Relaxed structures: W2NCl8

In W2NCl8, one N atom in 4 was replaced by C or O. All runs used one cell of 44 atoms, in which the atoms and the lattice relaxed.

C substituting for N in W2NCl8 (P-1), 1 in 4, relaxed in r2SCAN+rVV10:
{"group": "P-1", "cell": {"a": 10.196, "b": 11.127, "c": 11.388, "alpha": 112.95, "beta": 99.16, "gamma": 108.07}, "sites": [["C", "1a", 0, 0, 0], ["Cl", "2i", 0.0536, 0.6357, 0.803], ["Cl", "2i", 0.0619, 0.1394, 0.3081], ["Cl", "2i", 0.1104, 0.3521, 0.6533], ["Cl", "2i", 0.115, 0.855, 0.1543], ["Cl", "2i", 0.1934, 0.4881, 0.9862], ["Cl", "2i", 0.1943, 0.9877, 0.4858], ["Cl", "2i", 0.2419, 0.1967, 0.8289], ["Cl", "2i", 0.2434, 0.698, 0.3275], ["Cl", "2i", 0.2557, 0.8034, 0.6731], ["Cl", "2i", 0.2629, 0.3062, 0.1765], ["Cl", "2i", 0.3062, 0.5126, 0.5174], ["Cl", "2i", 0.3128, 0.0152, 0.0202], ["Cl", "2i", 0.3871, 0.6483, 0.8494], ["Cl", "2i", 0.3993, 0.1526, 0.3577], ["Cl", "2i", 0.4431, 0.3642, 0.6977], ["Cl", "2i", 0.4463, 0.8645, 0.1982], ["N", "1e", 0.5, 0.5, 0], ["N", "1f", 0.5, 0, 0.5], ["N", "1g", 0, 0.5, 0.5], ["W", "2i", 0.1624, 0.5766, 0.6421], ["W", "2i", 0.1672, 0.0796, 0.1435], ["W", "2i", 0.3358, 0.4236, 0.8597], ["W", "2i", 0.3379, 0.9261, 0.3593]]}

C substituting for N in W2NCl8 (P-1), 1 in 4, relaxed in rVV10:
{"group": "P-1", "cell": {"a": 10.198, "b": 11.126, "c": 11.396, "alpha": 113.36, "beta": 97.73, "gamma": 108.48}, "sites": [["C", "1a", 0, 0, 0], ["Cl", "2i", 0.0512, 0.6361, 0.807], ["Cl", "2i", 0.0597, 0.1399, 0.3118], ["Cl", "2i", 0.1091, 0.3489, 0.6528], ["Cl", "2i", 0.1139, 0.8517, 0.1537], ["Cl", "2i", 0.1891, 0.4876, 0.9885], ["Cl", "2i", 0.1898, 0.9867, 0.4879], ["Cl", "2i", 0.2408, 0.1927, 0.828], ["Cl", "2i", 0.243, 0.6938, 0.3268], ["Cl", "2i", 0.2561, 0.8074, 0.6743], ["Cl", "2i", 0.2633, 0.3099, 0.1768], ["Cl", "2i", 0.3103, 0.5131, 0.5154], ["Cl", "2i", 0.3167, 0.0153, 0.0178], ["Cl", "2i", 0.3879, 0.6514, 0.8502], ["Cl", "2i", 0.4005, 0.1556, 0.3586], ["Cl", "2i", 0.4452, 0.3635, 0.694], ["Cl", "2i", 0.4484, 0.8635, 0.1941], ["N", "1e", 0.5, 0.5, 0], ["N", "1f", 0.5, 0, 0.5], ["N", "1g", 0, 0.5, 0.5], ["W", "2i", 0.162, 0.5769, 0.642], ["W", "2i", 0.1668, 0.0796, 0.143], ["W", "2i", 0.3359, 0.4232, 0.8601], ["W", "2i", 0.338, 0.9257, 0.3596]]}

O substituting for N in W2NCl8 (P-1), 1 in 4, relaxed in r2SCAN+rVV10:
{"group": "P-1", "cell": {"a": 10.152, "b": 11.188, "c": 11.358, "alpha": 112.94, "beta": 100.1, "gamma": 107.87}, "sites": [["Cl", "2i", 0.0479, 0.1299, 0.2972], ["Cl", "2i", 0.0568, 0.6357, 0.8028], ["Cl", "2i", 0.1067, 0.8473, 0.1482], ["Cl", "2i", 0.1095, 0.351, 0.6485], ["Cl", "2i", 0.1926, 0.4862, 0.9824], ["Cl", "2i", 0.1934, 0.989, 0.4823], ["Cl", "2i", 0.2433, 0.1962, 0.8262], ["Cl", "2i", 0.2435, 0.6956, 0.3279], ["Cl", "2i", 0.255, 0.3008, 0.172], ["Cl", "2i", 0.2591, 0.8035, 0.673], ["Cl", "2i", 0.2997, 0.0077, 0.0109], ["Cl", "2i", 0.3073, 0.5126, 0.5158], ["Cl", "2i", 0.3836, 0.1484, 0.3438], ["Cl", "2i", 0.3914, 0.6483, 0.8501], ["Cl", "2i", 0.4434, 0.8669, 0.1968], ["Cl", "2i", 0.4445, 0.3641, 0.6966], ["N", "1e", 0.5, 0.5, 0], ["N", "1f", 0.5, 0, 0.5], ["N", "1g", 0, 0.5, 0.5], ["O", "1a", 0, 0, 0], ["W", "2i", 0.166, 0.5777, 0.6426], ["W", "2i", 0.1677, 0.0762, 0.1462], ["W", "2i", 0.3335, 0.9198, 0.3566], ["W", "2i", 0.3348, 0.4218, 0.8565]]}

O substituting for N in W2NCl8 (P-1), 1 in 4, relaxed in rVV10:
{"group": "P-1", "cell": {"a": 10.155, "b": 11.195, "c": 11.356, "alpha": 113.34, "beta": 98.75, "gamma": 108.31}, "sites": [["Cl", "2i", 0.0469, 0.1319, 0.3025], ["Cl", "2i", 0.0554, 0.6369, 0.8071], ["Cl", "2i", 0.106, 0.8453, 0.1475], ["Cl", "2i", 0.1084, 0.348, 0.6475], ["Cl", "2i", 0.1883, 0.4853, 0.9844], ["Cl", "2i", 0.1891, 0.9878, 0.4845], ["Cl", "2i", 0.242, 0.6911, 0.3262], ["Cl", "2i", 0.2423, 0.1922, 0.8251], ["Cl", "2i", 0.2561, 0.3056, 0.1734], ["Cl", "2i", 0.2606, 0.8075, 0.674], ["Cl", "2i", 0.3055, 0.0098, 0.0094], ["Cl", "2i", 0.3118, 0.5135, 0.5137], ["Cl", "2i", 0.3847, 0.1511, 0.3447], ["Cl", "2i", 0.3927, 0.6514, 0.851], ["Cl", "2i", 0.4452, 0.8657, 0.1927], ["Cl", "2i", 0.4463, 0.3632, 0.6923], ["N", "1e", 0.5, 0.5, 0], ["N", "1f", 0.5, 0, 0.5], ["N", "1g", 0, 0.5, 0.5], ["O", "1a", 0, 0, 0], ["W", "2i", 0.1663, 0.5783, 0.6425], ["W", "2i", 0.1682, 0.0778, 0.1463], ["W", "2i", 0.3333, 0.9188, 0.3566], ["W", "2i", 0.3347, 0.4212, 0.8565]]}
